Relaxed structures: SrMnBi2

Hydrostatic pressure was applied to SrMnBi2. The atoms and the lattice relaxed at each pressure.

SrMnBi2 (I-4m2), spin-polarized, relaxed in PBEsol (our DFT code):
{"group": "I-4m2", "cell": {"a": 4.503, "c": 22.359}, "sites": [["Bi", "4e", 0, 0, 0.323], ["Bi", "4f", 0, 0.5, 0.0001], ["Mn", "2c", 0, 0.5, 0.25], ["Mn", "2d", 0, 0.5, 0.75], ["Sr", "4e", 0, 0, 0.119]]}

SrMnBi2 (started in I-4m2), spin-polarized, relaxed in N12 (VASP):
{"group": "I4/mmm", "cell": {"a": 4.561, "c": 21.352}, "sites": [["Bi", "4c", 0, 0.5, 0], ["Bi", "4e", 0, 0, 0.3236], ["Mn", "4d", 0, 0.5, 0.25], ["Sr", "4e", 0, 0, 0.1258]]}

SrMnBi2 (started in I-4m2), spin-polarized, relaxed in r2SCAN+rVV10 (our DFT code):
{"group": "I4/mmm", "cell": {"a": 4.539, "c": 23.181}, "sites": [["Bi", "4c", 0, 0.5, 0], ["Bi", "4e", 0, 0, 0.3244], ["Mn", "4d", 0, 0.5, 0.25], ["Sr", "4e", 0, 0, 0.1146]]}

SrMnBi2 (I-4m2), at 1.5 GPa, spin-polarized, relaxed in PBEsol (our DFT code):
{"group": "I-4m2", "cell": {"a": 4.471, "c": 21.858}, "sites": [["Bi", "4e", 0, 0, 0.3243], ["Bi", "4f", 0, 0.5, 0.5001], ["Mn", "2c", 0, 0.5, 0.25], ["Mn", "2d", 0, 0.5, 0.75], ["Sr", "4e", 0, 0, 0.1201]]}

SrMnBi2 (started in I-4m2), at 1.5 GPa, spin-polarized, relaxed in N12 (VASP):
{"group": "I4/mmm", "cell": {"a": 4.524, "c": 20.958}, "sites": [["Bi", "4c", 0, 0.5, 0], ["Bi", "4e", 0, 0, 0.325], ["Mn", "4d", 0, 0.5, 0.25], ["Sr", "4e", 0, 0, 0.126]]}

SrMnBi2 (started in I-4m2), at 1.5 GPa, spin-polarized, relaxed in HSE06 (our DFT code):
{"group": "I4/mmm", "cell": {"a": 4.529, "c": 23.129}, "sites": [["Bi", "4c", 0, 0.5, 0], ["Bi", "4e", 0, 0, 0.3271], ["Mn", "4d", 0, 0.5, 0.25], ["Sr", "4e", 0, 0, 0.1139]]}

SrMnBi2 (started in I-4m2), at 3 GPa, spin-polarized, relaxed in PBEsol (our DFT code):
{"group": "I4/mmm", "cell": {"a": 4.443, "c": 21.435}, "sites": [["Bi", "4c", 0, 0.5, 0], ["Bi", "4e", 0, 0, 0.3256], ["Mn", "4d", 0, 0.5, 0.25], ["Sr", "4e", 0, 0, 0.1209]]}

SrMnBi2 (I-4m2), at 3 GPa, spin-polarized, relaxed in N12 (VASP):
{"group": "I-4m2", "cell": {"a": 4.492, "c": 20.611}, "sites": [["Bi", "4e", 0, 0, 0.3262], ["Bi", "4f", 0, 0.5, 0.5001], ["Mn", "2c", 0, 0.5, 0.25], ["Mn", "2d", 0, 0.5, 0.75], ["Sr", "4e", 0, 0, 0.1261]]}

SrMnBi2 (I-4m2), at 3 GPa, spin-polarized, relaxed in r2SCANh (our DFT code):
{"group": "I-4m2", "cell": {"a": 4.491, "c": 22.724}, "sites": [["Bi", "4e", 0, 0, 0.327], ["Bi", "4f", 0, 0.5, 0.5], ["Mn", "2c", 0, 0.5, 0.25], ["Mn", "2d", 0, 0.5, 0.75], ["Sr", "4e", 0, 0, 0.1147]]}

SrMnBi2 (I-4m2), at 3 GPa, spin-polarized, relaxed in HSE06 (our DFT code):
{"group": "I-4m2", "cell": {"a": 4.496, "c": 22.669}, "sites": [["Bi", "4e", 0, 0, 0.3284], ["Bi", "4f", 0, 0.5, 0.0001], ["Mn", "2c", 0, 0.5, 0.25], ["Mn", "2d", 0, 0.5, 0.75], ["Sr", "4e", 0, 0, 0.1148]]}

SrMnBi2 (started in I-4m2), at 6 GPa, spin-polarized, relaxed in PBEsol (our DFT code):
{"group": "I4/mmm", "cell": {"a": 4.399, "c": 20.717}, "sites": [["Bi", "4c", 0, 0.5, 0], ["Bi", "4e", 0, 0, 0.3276], ["Mn", "4d", 0, 0.5, 0.25], ["Sr", "4e", 0, 0, 0.1221]]}

SrMnBi2 (started in I-4m2), at 6 GPa, spin-polarized, relaxed in N12 (VASP):
{"group": "I4/mmm", "cell": {"a": 4.441, "c": 20.014}, "sites": [["Bi", "4c", 0, 0.5, 0], ["Bi", "4e", 0, 0, 0.3282], ["Mn", "4d", 0, 0.5, 0.25], ["Sr", "4e", 0, 0, 0.1264]]}

SrMnBi2 (started in I-4m2), at 6 GPa, spin-polarized, relaxed in r2SCAN+rVV10 (our DFT code):
{"group": "I4/mmm", "cell": {"a": 4.421, "c": 21.58}, "sites": [["Bi", "4c", 0, 0.5, 0], ["Bi", "4e", 0, 0, 0.3286], ["Mn", "4d", 0, 0.5, 0.25], ["Sr", "4e", 0, 0, 0.1181]]}

SrMnBi2 (started in I-4m2), at 6 GPa, spin-polarized, relaxed in r2SCANh (our DFT code):
{"group": "I4/mmm", "cell": {"a": 4.436, "c": 22.021}, "sites": [["Bi", "4c", 0, 0.5, 0], ["Bi", "4e", 0, 0, 0.3289], ["Mn", "4d", 0, 0.5, 0.25], ["Sr", "4e", 0, 0, 0.1162]]}

SrMnBi2 (started in I-4m2), at 6 GPa, spin-polarized, relaxed in HSE06 (our DFT code):
{"group": "I4/mmm", "cell": {"a": 4.44, "c": 21.943}, "sites": [["Bi", "4c", 0, 0.5, 0], ["Bi", "4e", 0, 0, 0.3305], ["Mn", "4d", 0, 0.5, 0.25], ["Sr", "4e", 0, 0, 0.1164]]}
